Relaxed structures: NbWS2Se2

One point defect at a time was put into NbWS2Se2: S-on-Se antisite; Nb vacancy; W-on-Nb antisite. The perfect cell has 24 atoms. Its lattice was held, and the atoms relaxed.

A neutral S-on-Se antisite in NbWS2Se2 (P-6m2), 24-atom cell, relaxed in PBE+D3(BJ) (GPAW):
{"group": "P3m1", "cell": {"a": 6.545, "c": 12.391}, "sites": [["Nb", "1c", "2/3", "1/3", 0.0016], ["Nb", "3d", 0.1678, 0.3355, 0.002], ["S", "1b", "1/3", "2/3", 0.1272], ["S", "1c", "2/3", "1/3", 0.3758], ["S", "1c", "2/3", "1/3", 0.6233], ["S", "3d", 0.1665, 0.3331, 0.6233], ["S", "3d", 0.1669, 0.3339, 0.3756], ["Se", "1b", "1/3", "2/3", 0.86], ["Se", "3d", 0.3332, 0.1666, 0.1419], ["Se", "3d", 0.3332, 0.1666, 0.8618], ["W", "1b", "1/3", "2/3", 0.4997], ["W", "3d", 0.3332, 0.1666, 0.4994]]}

A neutral W-on-Nb antisite in NbWS2Se2 (P-6m2), 24-atom cell, relaxed in PBE+D3(BJ) (GPAW):
{"group": "P-6m2", "cell": {"a": 6.545, "c": 12.391}, "sites": [["Nb", "3j", 0.5057, 0.0115, 0], ["S", "2g", 0, 0, 0.3761], ["S", "6n", 0.0001, 0.5001, 0.3762], ["Se", "2i", "2/3", "1/3", 0.145], ["Se", "6n", 0.1656, 0.3312, 0.1368], ["W", "1a", 0, 0, 0], ["W", "1f", "2/3", "1/3", 0.5], ["W", "3k", 0.1666, 0.3333, 0.5]]}
